Relaxed structures from a DFT study of Sr on Si's site in Si2ON2 (Cmc21)

They can include metastable forms and reference structures, such as a clean host or a free molecule. Learned potentials proposed many of the starting structures, and made any amorphous part.

A periodic cell (N32O16Si31Sr, charge -2), relaxed in r2SCAN:
80
Lattice="8.8846 -5.5009 0 -8.8846 -5.5009 0 0 -5.5009 -9.712" pbc="T T T"
Si -3.111 -12.857 -9.671
Si -1.569 -10.201 -9.661
Si -2.794 -7.415 -9.709
O -4.646 -12.391 -9.552
Si 7.003 -10.058 -9.458
O 0.026 -9.975 -9.433
N 2.011 -11.772 -9.008
N 2.558 -9.027 -9.013
N -6.024 -8.915 -8.97
N 1.614 -6.384 -9.035
N -2.046 -11.695 -8.916
N -2.472 -8.926 -8.909
N 5.843 -8.904 -8.917
N 6.808 -11.657 -8.843
O -0.619 -15.001 -8.693
Si -5.912 -9.148 -7.357
Si 1.477 -6.333 -7.398
Si 1.615 -11.92 -7.34
Si -1.547 -11.85 -7.272
Si 2.797 -9.089 -7.316
Si -2.83 -9.09 -7.221
Si 5.861 -9.03 -7.193
Si -1.626 -6.276 -7.21
O 0.021 -12.212 -7.12
O -4.361 -9.482 -6.883
O -0.075 -6.557 -6.878
O 4.325 -9.341 -6.8
N 2.547 -13.141 -6.575
N -6.884 -10.373 -6.598
N 1.907 -10.381 -6.601
N 2.405 -7.584 -6.587
N -2.48 -13.045 -6.478
N -1.847 -10.318 -6.49
N -2.494 -7.578 -6.463
N 6.761 -10.31 -6.448
Si 2.9 -7.464 -4.953
Si 1.645 -10.243 -4.906
Si -6.014 -7.544 -4.918
Si 1.597 -4.773 -4.943
Si -1.486 -10.137 -4.812
Si -2.871 -7.427 -4.803
Si 6.069 -7.358 -4.8
Si -1.575 -4.664 -4.847
O 4.472 -7.064 -4.658
O 0.022 -4.442 -4.684
O 0.091 -9.819 -4.576
O -4.457 -7.194 -4.564
N 1.879 -11.831 -4.262
N -6.371 -9.052 -4.153
N 2.658 -9.006 -4.231
N 6.563 -8.839 -4.064
N 1.936 -6.279 -4.143
N -1.899 -11.616 -4.002
N -2.404 -8.904 -4.022
N -2.009 -6.141 -4.046
Si 3.113 -9.143 -2.561
Si 1.559 -6.458 -2.473
Si -7.088 -6.353 -2.542
Si 2.848 -3.696 -2.471
Si -2.879 -9.068 -2.365
Si -1.612 -6.342 -2.386
Si -2.625 -3.466 -2.398
Si 7.464 -6.196 -2.327
O 0.185 -11.72 -2.171
O -4.441 -9.485 -2.24
O 4.68 -8.966 -2.23
O -0.041 -6.761 -2.214
N -6.254 -5.077 -1.987
N -6.493 -7.741 -1.731
N 2.427 -7.732 -1.722
N 1.938 -4.951 -1.713
N 6.78 -7.559 -1.569
N -2.592 -7.535 -1.614
N -1.894 -4.818 -1.633
N -1.93 -10.238 -1.511
Sr 0.964 -9.727 -0.53
Si 3.004 -7.491 -0.063
O 4.544 -6.961 -0.124
Si 1.617 -4.766 -0.024
Si 2.684 -1.915 -0.038

A periodic cell (N32O16Si31Sr), relaxed in r2SCAN:
80
Lattice="8.8846 -5.5009 0 -8.8846 -5.5009 0 0 -5.5009 -9.712" pbc="T T T"
Si 2.864 -12.839 -9.597
Sr -4.692 -10.475 -9.568
Si 1.513 -10.168 -9.645
Si 2.845 -7.542 -9.599
O -4.347 -12.968 -9.531
O 4.466 -12.359 -9.515
O -0.083 -9.818 -9.535
N 7.139 -11.691 -9.073
N -2.111 -14.492 -9.008
N -2.055 -11.658 -8.992
N -2.599 -8.899 -8.997
N 2.652 -14.284 -8.852
N 1.884 -11.633 -8.862
N -6.616 -11.726 -8.819
N 2.408 -8.989 -8.842
Si 6.104 -9.135 -7.381
Si -1.62 -11.822 -7.31
Si -2.888 -9.024 -7.279
Si -1.465 -6.323 -7.35
Si 1.693 -6.298 -7.28
Si 1.544 -11.799 -7.198
O 4.503 -9.434 -7.213
Si 2.889 -9.094 -7.2
Si -6.071 -8.995 -7.229
O 0.089 -6.641 -7.082
O -0.053 -12.1 -7.033
O -4.448 -9.383 -6.988
N -2.546 -13.097 -6.597
N -1.986 -10.308 -6.581
N 6.986 -10.344 -6.559
N -2.47 -7.522 -6.575
N -6.923 -10.287 -6.452
N 2.414 -13.029 -6.392
N 1.986 -10.325 -6.393
N 2.499 -7.603 -6.418
Si -1.638 -10.212 -4.901
Si 5.912 -7.48 -4.925
Si -2.897 -7.414 -4.898
Si -1.605 -4.682 -4.873
Si 2.777 -7.409 -4.756
Si 1.536 -4.622 -4.811
Si 1.517 -10.16 -4.749
Si -6.06 -7.367 -4.744
O -0.079 -9.912 -4.62
O -4.458 -7.065 -4.603
O -0.055 -4.297 -4.573
O 4.375 -7.142 -4.548
N -2.017 -11.748 -4.199
N -2.568 -8.957 -4.178
N 6.226 -9.005 -4.14
N -1.953 -6.199 -4.126
N -6.45 -8.878 -4.016
N 2.3 -8.864 -3.955
N 1.899 -6.122 -4.025
N 1.941 -11.622 -3.916
Si -2.897 -9.115 -2.499
Si 7.201 -6.425 -2.531
Si -1.635 -6.309 -2.455
Si -3.118 -3.6 -2.475
Si 1.527 -6.23 -2.357
Si 2.835 -3.526 -2.364
Si 2.506 -9.009 -2.26
Si -7.495 -6.357 -2.286
O -4.467 -9.351 -2.185
O -0.15 -1.369 -2.211
O 4.155 -9.449 -2.104
O -0.066 -6.445 -2.117
N -1.98 -10.391 -1.803
N -2.427 -7.638 -1.729
N 6.219 -7.604 -1.745
N -2.208 -4.85 -1.667
N 1.345 -10.229 -1.618
N -6.434 -7.528 -1.571
N 2.376 -7.478 -1.557
N 1.939 -4.758 -1.589
O 0.399 -9.929 -0.535
Si -1.257 -10.23 -0.247
Si -2.732 -7.571 -0.053
Si -1.634 -4.642 -0.045
Si -2.885 -1.821 -0.05

A periodic cell (N32O16Si31Sr, charge +2), relaxed in r2SCAN:
80
Lattice="8.8846 -5.5009 0 -8.8846 -5.5009 0 0 -5.5009 -9.712" pbc="T T T"
Si -2.806 -12.963 -9.68
Si -1.641 -10.187 -9.71
Si 1.496 -10.014 -9.665
Si -2.937 -7.508 -9.706
O 4.349 -12.612 -9.598
O -0.067 -9.729 -9.607
O -4.368 -12.557 -9.536
Si 7.253 -10.338 -9.522
O -0.121 -15.671 -9.056
N -1.85 -11.728 -8.951
N 1.916 -11.573 -8.995
N -2.536 -14.473 -8.929
N -6.01 -10.238 -8.867
N -2.61 -9.007 -8.926
N 2.425 -8.758 -8.949
N 6.704 -11.783 -8.847
N -6.538 -11.368 -8.76
Si -1.504 -11.868 -7.26
Si 1.638 -11.844 -7.303
Si 2.856 -9.013 -7.276
Si -6.001 -9.281 -7.218
Si -2.87 -9.158 -7.228
Si 6.015 -9.087 -7.246
Si -1.649 -6.394 -7.239
Si 1.464 -6.291 -7.184
O 0.075 -12.207 -7.077
O 4.422 -9.34 -7.053
O -0.056 -6.779 -7.134
O -4.436 -9.56 -6.944
N 2.564 -13.16 -6.66
N 1.965 -10.313 -6.572
N -2.444 -13.09 -6.503
N -1.875 -10.36 -6.507
N 6.898 -10.369 -6.488
N -2.519 -7.653 -6.472
N 2.485 -7.505 -6.533
N 1.784 -4.8 -6.442
Si 1.631 -10.178 -4.874
Si -6.014 -7.475 -4.919
Si 2.925 -7.393 -4.878
Si -1.5 -10.2 -4.829
Si -2.876 -7.493 -4.813
Si 6.04 -7.397 -4.837
Si -1.638 -4.683 -4.825
Si 1.484 -4.641 -4.796
O 0.062 -9.815 -4.585
O -4.453 -7.206 -4.592
O 4.474 -6.989 -4.631
O -0.072 -4.364 -4.478
N 1.931 -11.746 -4.215
N 2.603 -8.92 -4.18
N -1.893 -11.694 -4.058
N -6.398 -8.959 -4.072
N 6.334 -8.93 -4.09
N -1.996 -6.205 -4.082
N 1.93 -6.168 -4.145
N -2.432 -8.974 -4.046
Si 2.9 -9.147 -2.485
Si -7.304 -6.283 -2.496
Si 1.561 -6.291 -2.537
Si -2.772 -9.141 -2.381
Si 7.382 -6.372 -2.386
Si -1.631 -6.291 -2.432
Si -2.886 -3.559 -2.42
Si 2.978 -3.545 -2.43
O -8.837 -6.763 -2.206
O -0.001 -6.487 -2.19
O -4.357 -9.387 -2.137
O 4.445 -9.324 -2.118
N 1.882 -10.283 -1.88
N 2.45 -7.544 -1.77
N -6.367 -7.554 -1.7
N -2.032 -4.84 -1.656
N -1.84 -10.354 -1.577
N -2.324 -7.641 -1.62
N 6.416 -7.585 -1.636
N 2.224 -4.952 -1.538
Sr 0.302 -8.667 -0.956
Si 2.996 -6.587 -0.487
Si -5.92 -7.337 -0.076

A periodic cell (N32O16Si31Sr, charge +4, atomic moments summing to 1.4 μB), relaxed in r2SCAN:
80
Lattice="8.8846 -5.5009 0 -8.8846 -5.5009 0 0 -5.5009 -9.712" pbc="T T T"
Si -2.747 -12.937 -9.701
Si 1.556 -10.235 -9.71
O 4.303 -12.76 -9.575
Sr -4.619 -10.392 -9.607
Si 2.957 -7.673 -9.613
O 0.016 -9.74 -9.521
O -4.362 -12.774 -9.387
N -6.763 -11.768 -8.954
N 1.802 -11.75 -8.951
N -1.991 -11.596 -8.952
N -2.351 -14.398 -8.892
N 6.763 -11.678 -8.935
N 2.587 -9.126 -8.914
N -2.541 -8.911 -8.945
N 2.503 -14.385 -8.831
Si -1.614 -11.758 -7.257
Si 1.502 -11.805 -7.254
Si -1.619 -6.276 -7.259
Si 1.54 -6.264 -7.308
Si 2.894 -9.082 -7.245
Si -2.895 -8.996 -7.237
Si 6.026 -9.031 -7.21
O -0.036 -6.616 -7.239
O -4.509 -9.355 -7.141
Si -6.121 -8.983 -7.137
O -0.063 -12.113 -6.991
O 4.465 -9.402 -7.009
N 1.869 -10.268 -6.573
N 2.526 -7.486 -6.621
N -2.56 -12.993 -6.54
N -7.034 -10.263 -6.484
N 6.962 -10.27 -6.51
N -1.99 -10.246 -6.522
N -2.566 -7.489 -6.503
N 2.414 -12.98 -6.371
Si 1.504 -9.954 -4.968
Si -1.619 -10.11 -4.853
Si 5.943 -7.331 -4.875
Si 2.859 -7.244 -4.948
Si -2.923 -7.342 -4.825
Si -1.627 -4.6 -4.831
Si 1.462 -4.594 -4.803
Si -6.051 -7.354 -4.712
O -0.042 -9.799 -4.593
O 4.401 -6.908 -4.624
O -4.489 -7.04 -4.485
O -0.083 -4.231 -4.525
N 2.498 -8.767 -4.276
N -1.998 -11.616 -4.118
N -2.534 -8.863 -4.109
N 6.271 -8.866 -4.13
N -2.007 -6.104 -4.083
N 1.852 -6.126 -4.12
N 2.112 -11.316 -3.996
N -6.476 -8.861 -4.024
N 2.143 -10.797 -2.72
Si 2.797 -9.061 -2.658
Si -2.914 -9.015 -2.465
Si 1.479 -6.363 -2.461
Si 7.233 -6.331 -2.476
Si -2.945 -3.524 -2.473
Si -1.644 -6.261 -2.427
Si 2.838 -3.643 -2.389
O -0.094 -12.243 -2.299
O -4.457 -9.386 -2.154
O 4.333 -9.386 -2.179
O -0.09 -6.55 -2.145
N -1.966 -10.288 -1.692
N 2.261 -7.741 -1.701
N -2.525 -7.537 -1.665
N 6.287 -7.53 -1.69
Si -7.556 -6.444 -1.683
N 1.984 -4.927 -1.647
N -2.093 -4.772 -1.634
N -6.445 -7.698 -1.51
O -7.733 -5.72 -0.205
Si 2.685 -7.454 -0.042
Si 6.865 -4.753 -0.043
Si -1.53 -4.599 -0.011
Si -2.978 -1.942 -0.029

A periodic cell (N32O16Si31Sr, charge -1, atomic moments summing to 0.7 μB), relaxed in r2SCAN:
80
Lattice="8.8846 -5.5009 0 -8.8846 -5.5009 0 0 -5.5009 -9.712" pbc="T T T"
Si -3.092 -12.854 -9.67
Si -1.568 -10.2 -9.66
Si -2.799 -7.422 -9.708
O -4.637 -12.396 -9.546
Si 6.983 -10.062 -9.477
O 0.025 -9.967 -9.427
N 2.006 -11.773 -9.001
N 2.538 -9.022 -9.002
N -6.062 -8.934 -8.977
N 1.66 -6.362 -9.049
N -2.042 -11.692 -8.913
N 6.814 -11.654 -8.856
N -2.469 -8.925 -8.91
N 5.846 -8.902 -8.911
O -0.62 -14.962 -8.75
Si -5.913 -9.139 -7.357
Si 1.502 -6.326 -7.375
Si 1.605 -11.921 -7.333
Si -1.552 -11.849 -7.267
Si 2.801 -9.101 -7.305
Si -2.826 -9.088 -7.222
Si 5.862 -9.031 -7.187
Si -1.625 -6.278 -7.221
O 0.016 -12.22 -7.11
O -4.362 -9.468 -6.896
O -0.061 -6.57 -6.941
O 4.328 -9.363 -6.801
N 2.542 -13.138 -6.568
N -6.875 -10.369 -6.596
N 1.899 -10.382 -6.593
N 2.42 -7.585 -6.586
N -2.493 -13.043 -6.478
N -1.847 -10.316 -6.488
N 6.79 -10.302 -6.463
N -2.484 -7.575 -6.468
Si 1.637 -10.236 -4.903
Si -5.995 -7.54 -4.916
Si 2.907 -7.459 -4.946
Si 1.601 -4.767 -4.937
Si -1.491 -10.137 -4.811
Si -2.859 -7.422 -4.808
Si 6.07 -7.361 -4.799
Si -1.566 -4.661 -4.85
O 0.029 -4.435 -4.688
O 0.088 -9.829 -4.558
O -4.445 -7.184 -4.564
O 4.473 -7.069 -4.642
N 1.911 -11.814 -4.235
N -6.367 -9.045 -4.151
N 2.653 -9.006 -4.221
N 6.559 -8.845 -4.066
N 1.937 -6.277 -4.142
N -1.898 -11.619 -4.004
N -2.406 -8.902 -4.025
N -1.995 -6.141 -4.05
Si 3.116 -9.111 -2.56
Si 1.552 -6.455 -2.474
Si -7.125 -6.387 -2.533
Si 2.851 -3.707 -2.473
Si -2.883 -9.061 -2.373
Si -1.607 -6.343 -2.388
Si -2.622 -3.477 -2.4
Si 7.441 -6.199 -2.33
O -4.443 -9.48 -2.23
O 4.678 -9.008 -2.223
O -0.039 -6.774 -2.207
O 0.171 -11.718 -2.147
N -6.273 -5.08 -1.989
N -6.493 -7.747 -1.725
N 2.424 -7.732 -1.715
N 1.937 -4.952 -1.709
N 6.762 -7.561 -1.574
N -2.593 -7.533 -1.615
N -1.886 -4.82 -1.632
N -1.941 -10.238 -1.517
Sr 0.913 -9.682 -0.577
O 4.535 -6.981 -0.104
Si 2.992 -7.495 -0.05
Si 1.604 -4.772 -0.022
Si 2.721 -1.948 -0.047

A periodic cell (N32O16Si31Sr, charge +1, atomic moments summing to 0.7 μB), relaxed in r2SCAN:
80
Lattice="8.8846 -5.5009 0 -8.8846 -5.5009 0 0 -5.5009 -9.712" pbc="T T T"
Si 2.852 -12.787 -9.638
Sr -4.643 -10.506 -9.587
Si 1.514 -10.156 -9.65
Si 2.85 -7.537 -9.603
O -4.347 -12.955 -9.525
O 4.457 -12.483 -9.452
O -0.072 -9.823 -9.526
N 7.135 -11.689 -9.075
N -2.113 -14.492 -9.007
N -2.049 -11.661 -8.997
N -2.568 -8.909 -9.003
N 1.881 -11.637 -8.863
N 2.667 -14.282 -8.837
N -6.609 -11.713 -8.82
N 2.42 -8.989 -8.845
Si 6.105 -9.134 -7.378
Si -1.627 -11.825 -7.311
Si -2.866 -9.017 -7.294
Si -1.469 -6.317 -7.348
Si 1.685 -6.314 -7.285
Si 1.537 -11.787 -7.186
O 4.506 -9.438 -7.21
Si 2.898 -9.093 -7.198
O -4.464 -9.359 -7.098
Si -6.083 -9.009 -7.148
O 0.086 -6.64 -7.089
O -0.053 -12.094 -7.039
N -2.547 -13.097 -6.596
N -2.008 -10.313 -6.579
N 6.991 -10.34 -6.558
N -2.477 -7.52 -6.58
N 2.407 -13.03 -6.386
N -6.942 -10.293 -6.445
N 1.987 -10.323 -6.396
N 2.5 -7.6 -6.423
Si -1.646 -10.206 -4.899
Si 5.912 -7.471 -4.924
Si -2.902 -7.41 -4.898
Si -1.614 -4.679 -4.87
Si 1.507 -10.156 -4.752
Si 2.783 -7.406 -4.762
Si 1.517 -4.626 -4.791
Si -6.065 -7.358 -4.726
O -0.085 -9.9 -4.632
O -4.467 -7.061 -4.61
O 4.373 -7.125 -4.553
O -0.064 -4.29 -4.563
N -2.016 -11.742 -4.195
N -2.579 -8.953 -4.178
N 6.221 -8.997 -4.143
N -1.96 -6.197 -4.128
N -6.448 -8.883 -4.018
N 2.313 -8.866 -3.968
N 1.891 -6.129 -4.026
N 1.924 -11.619 -3.912
Si -2.899 -9.115 -2.498
Si 7.201 -6.418 -2.53
Si -1.642 -6.312 -2.457
Si -3.105 -3.594 -2.48
Si 1.508 -6.237 -2.364
Si 2.842 -3.534 -2.363
Si 2.522 -9.024 -2.285
Si -7.504 -6.362 -2.279
O -4.465 -9.371 -2.176
O -0.155 -1.372 -2.191
O 4.162 -9.448 -2.098
O -0.074 -6.469 -2.116
N -1.966 -10.383 -1.801
N -2.446 -7.633 -1.731
N 6.203 -7.59 -1.745
N -2.194 -4.843 -1.673
N 1.37 -10.231 -1.606
N -6.432 -7.533 -1.572
N 2.364 -7.496 -1.557
N 1.942 -4.773 -1.59
O 0.414 -9.855 -0.529
Si -1.258 -10.221 -0.244
Si -2.729 -7.575 -0.052
Si -1.615 -4.653 -0.053
Si -2.859 -1.843 -0.049

A periodic cell (N32O16Si31Sr, charge +1, atomic moments summing to 2.2 μB), relaxed in r2SCAN:
80
Lattice="8.8846 -5.5009 0 -8.8846 -5.5009 0 0 -5.5009 -9.712" pbc="T T T"
Si -2.835 -13.001 -9.687
Si -1.583 -10.256 -9.696
Si -2.871 -7.579 -9.709
O 4.514 -12.498 -9.583
Si 7.209 -10.422 -9.572
O -4.386 -12.593 -9.475
O -0.022 -9.843 -9.494
O -0.172 -15.713 -8.992
N 2.505 -14.285 -8.959
N -1.839 -11.808 -8.95
N -6.965 -11.742 -8.961
N 1.946 -11.639 -9.007
N 2.486 -8.866 -8.988
N -2.588 -9.09 -8.939
N 6.378 -9.033 -8.931
N -2.02 -6.4 -8.863
Si -1.52 -11.907 -7.252
Si 1.625 -11.789 -7.301
Si -6.023 -9.048 -7.333
Si 2.862 -9.005 -7.3
Si 1.514 -6.25 -7.277
Si -2.906 -9.19 -7.243
Si 6.019 -9.151 -7.234
Si -1.585 -6.453 -7.218
O 0.064 -12.184 -7.056
O 4.425 -9.372 -7.061
O -4.48 -9.48 -7.003
O -0.004 -6.737 -6.979
N 2.573 -13.008 -6.554
N 1.934 -10.256 -6.57
N -7.003 -10.241 -6.563
N 2.526 -7.483 -6.564
N -2.414 -13.163 -6.498
N -1.954 -10.42 -6.5
N -2.487 -7.703 -6.47
N -2.001 -4.933 -6.494
Si 1.595 -10.132 -4.884
Si -5.979 -7.386 -4.876
Si 2.919 -7.361 -4.898
Si 1.576 -4.613 -4.885
Si -1.545 -10.241 -4.834
Si -2.856 -7.517 -4.811
Si 6.061 -7.477 -4.833
Si -1.572 -4.742 -4.844
O 0.015 -9.843 -4.612
O -4.407 -7.128 -4.555
O 4.498 -7.088 -4.634
O -0.008 -4.375 -4.6
N -1.888 -11.752 -4.064
N 1.971 -11.642 -4.142
N 6.378 -9.008 -4.091
N -6.376 -8.888 -4.12
N 2.528 -8.874 -4.15
N -1.913 -6.264 -4.089
N 2.015 -6.112 -4.139
N -2.475 -9.024 -4.045
Si 2.912 -9.029 -2.472
Si -7.291 -6.281 -2.451
Si 1.658 -6.225 -2.486
Si 2.916 -3.513 -2.458
Si -2.819 -9.176 -2.377
Si -1.547 -6.369 -2.437
Si 7.374 -6.429 -2.395
Si -2.854 -3.652 -2.423
O 4.449 -9.402 -2.15
O -8.824 -6.742 -2.191
O 0.069 -6.602 -2.212
O -4.41 -9.385 -2.135
N 1.824 -10.189 -1.863
N -6.286 -7.479 -1.72
N 2.526 -7.497 -1.704
N 1.96 -4.732 -1.698
N -1.888 -10.42 -1.589
N -2.329 -7.684 -1.617
N 6.467 -7.682 -1.646
N -1.983 -4.918 -1.649
Sr 0.328 -8.436 -0.59
Si 2.93 -1.887 -0.058
Si 2.97 -7.353 -0.018
Si 1.561 -4.614 -0.031

A periodic cell (N32O16Si31Sr, charge +3, atomic moments summing to 0.7 μB), relaxed in r2SCAN:
80
Lattice="8.8846 -5.5009 0 -8.8846 -5.5009 0 0 -5.5009 -9.712" pbc="T T T"
Si 7.396 -10.374 -9.696
O 4.418 -12.462 -9.596
Si 1.472 -9.987 -9.639
O -0.098 -9.763 -9.645
O -4.37 -12.666 -9.479
O 0.07 -15.713 -9.387
N -2.334 -14.482 -8.975
N -1.86 -11.746 -8.998
N 1.96 -11.526 -8.954
N -2.637 -9.002 -8.97
N 6.858 -11.794 -8.928
N -6.035 -10.206 -8.869
N 2.36 -8.727 -8.902
N -6.501 -11.358 -8.738
Si -1.53 -11.867 -7.291
Si 1.672 -11.808 -7.264
Si -2.862 -9.147 -7.269
Si 6.077 -9.125 -7.314
Si 2.893 -9.022 -7.262
Si -1.594 -6.404 -7.288
O 0.083 -12.223 -7.208
O 4.467 -9.376 -7.203
Si -5.988 -9.27 -7.179
O 0.002 -6.773 -7.159
Si 1.524 -6.312 -7.144
O -4.424 -9.536 -6.948
N 2.543 -13.152 -6.619
N -1.879 -10.366 -6.555
N -2.447 -13.115 -6.547
N 6.953 -10.384 -6.527
N 2.009 -10.307 -6.512
N -2.498 -7.645 -6.522
N 2.527 -7.529 -6.484
N 1.817 -4.809 -6.406
Si -1.527 -10.225 -4.865
Si -6.004 -7.457 -4.88
Si -2.865 -7.505 -4.856
Si 6.02 -7.446 -4.878
Si 1.604 -10.158 -4.834
Si 2.909 -7.394 -4.818
Si -1.634 -4.708 -4.846
Si 1.481 -4.634 -4.759
O 0.031 -9.843 -4.636
O -4.439 -7.178 -4.614
O 4.466 -7.025 -4.602
O -0.078 -4.346 -4.473
N 1.933 -11.719 -4.154
N -1.889 -11.746 -4.134
N -2.475 -9.006 -4.101
N 6.271 -8.989 -4.129
N 2.524 -8.901 -4.084
N -1.955 -6.243 -4.115
N 1.92 -6.163 -4.087
N -6.411 -8.935 -4.036
Si -7.393 -6.374 -2.478
Si 7.33 -6.43 -2.46
Si -1.644 -6.325 -2.455
Si 1.523 -6.318 -2.485
Si -2.965 -3.607 -2.452
Si -2.762 -9.166 -2.425
Si 2.829 -9.076 -2.392
Si 2.986 -3.542 -2.404
O -0.014 -1.385 -2.231
O -4.356 -9.375 -2.125
O 4.365 -9.386 -2.082
O -0.025 -6.498 -2.106
N 1.694 -10.259 -1.947
N -1.889 -10.428 -1.672
N -2.345 -7.666 -1.651
N 6.35 -7.623 -1.7
N -6.377 -7.542 -1.661
N -2.089 -4.874 -1.693
N 2.405 -7.537 -1.645
N 2.241 -4.953 -1.498
Si 3.053 -6.473 -0.481
Sr 0.25 -7.983 -0.021
Si -2.813 -7.504 -0.009
Si -1.684 -4.689 -0.046
Si -2.901 -1.979 -0.036
Si 2.952 -1.848 -0.036

A periodic cell (N32O16Si31Sr, charge +1, atomic moments summing to 2.2 μB), relaxed in r2SCAN:
80
Lattice="8.8846 -5.5009 0 -8.8846 -5.5009 0 0 -5.5009 -9.712" pbc="T T T"
Si -2.868 -12.954 -9.683
Si -1.567 -10.234 -9.688
Si -2.876 -7.563 -9.706
O 4.49 -12.544 -9.587
O -4.42 -12.538 -9.491
Si 7.141 -10.37 -9.546
O -0.005 -9.84 -9.481
N 2.446 -14.297 -8.971
N 1.949 -11.646 -9.012
N 2.503 -8.874 -8.996
N 1.861 -6.254 -8.984
O -0.271 -15.606 -8.916
N -1.858 -11.779 -8.943
N -2.557 -9.058 -8.932
N 6.292 -8.996 -8.924
N -2.066 -6.356 -8.856
Si 1.615 -11.797 -7.309
Si -6.037 -9.057 -7.349
Si 2.842 -9.009 -7.302
Si 1.503 -6.255 -7.29
Si -1.527 -11.884 -7.248
Si -2.906 -9.167 -7.243
Si 5.986 -9.119 -7.215
Si -1.604 -6.419 -7.215
O 0.053 -12.177 -7.053
O -4.484 -9.472 -7.04
O 4.401 -9.363 -7.016
O -0.024 -6.718 -6.994
N 2.563 -13.022 -6.565
N -6.998 -10.254 -6.569
N 1.915 -10.263 -6.574
N 2.504 -7.487 -6.568
N -2.435 -13.129 -6.493
N -1.95 -10.391 -6.494
N 6.863 -10.403 -6.488
N -2.499 -7.676 -6.471
Si 1.596 -10.139 -4.883
Si -5.987 -7.394 -4.888
Si 2.915 -7.367 -4.908
Si 1.571 -4.622 -4.894
Si -1.542 -10.21 -4.827
Si -2.862 -7.487 -4.812
Si 6.056 -7.442 -4.825
Si -1.577 -4.711 -4.845
O 0.021 -9.822 -4.59
O -4.418 -7.119 -4.561
O 4.488 -7.069 -4.632
O -0.009 -4.364 -4.61
N 1.953 -11.663 -4.157
N 2.552 -8.886 -4.163
N -1.899 -11.714 -4.05
N 6.396 -8.967 -4.083
N -6.374 -8.9 -4.133
N -1.929 -6.23 -4.085
N 1.996 -6.124 -4.15
N -2.466 -8.986 -4.04
Si 2.942 -9.042 -2.488
Si -7.276 -6.28 -2.46
Si 1.652 -6.233 -2.495
Si 2.909 -3.525 -2.468
Si -2.832 -9.145 -2.378
Si 7.378 -6.386 -2.383
Si -1.556 -6.341 -2.434
Si -2.826 -3.614 -2.416
O 0.062 -12.189 -2.179
O 4.481 -9.371 -2.154
O 0.059 -6.607 -2.222
O -4.415 -9.393 -2.146
N 1.892 -10.214 -1.87
N -6.309 -7.504 -1.728
N 2.522 -7.509 -1.724
N 1.956 -4.745 -1.705
N -1.891 -10.375 -1.571
N -2.352 -7.651 -1.613
N 6.482 -7.644 -1.637
N -1.952 -4.881 -1.646
Sr 0.34 -8.572 -0.759
Si 2.904 -1.881 -0.064
Si 2.942 -7.371 -0.032
Si 1.573 -4.622 -0.033
